Ag4In2Sn (R-3m)

Ag4In2Sn was derived from Au4In2Sn (R-3m) by replacing Au by Ag.

How was it computed?
VASP relaxed the cell in PBEsol, with PBE PAW potentials (Ag, In_d, Sn_d), a 500 eV cutoff, Gaussian smearing of 0.1 eV.

Computing times, on virtual CPUs of a shared Intel Xeon server
Method | k-points | One run
PBEsol (VASP) | 12×12×12 | 2.4 min on 6 CPUs
r2SCAN (VASP) | 12×12×12 | 5.9 min on 12 CPUs
rMS-RPBEl (VASP) | 12×12×12 | 3.1 min on 6 CPUs
One run is the wall time to compute the 7-atom cell from scratch, at fixed geometry with those k-points, plus any analysis of its bands, orbitals and charges, which differs between methods.

The cell's proportions changed by 34% as it relaxed. The density of states is a broadened average over interpolated bands, and can be 20% or more from the value at the Fermi level itself.

Where are the atoms?
The crystal is trigonal (R-3m). Its primitive cell in extended XYZ format, in Å:
7
Lattice="1.587 2.7488 0 -1.587 2.7488 0 0 -1.8325 15.8958" pbc="T T T"
In 0 0 11.282
In 0 3.665 4.614
Sn 0 0 0
Ag 0 0 6.873
Ag 0 3.665 9.023
Ag 0 1.833 2.337
Ag 0 1.833 13.559

What is known of its stability?
In PBEsol it is unstable against its elements.

What does the calculation predict?
Formation energy (eV/atom): PBEsol gives 0.027
Volume per atom (Å³): PBEsol gives 19.81
Density of states at E_F (states/eV per atom): PBEsol gives 0.35

It has no band gap in PBEsol. The machine-learned potential PET-OMat-S has no result, as it relaxes the parent to another structure.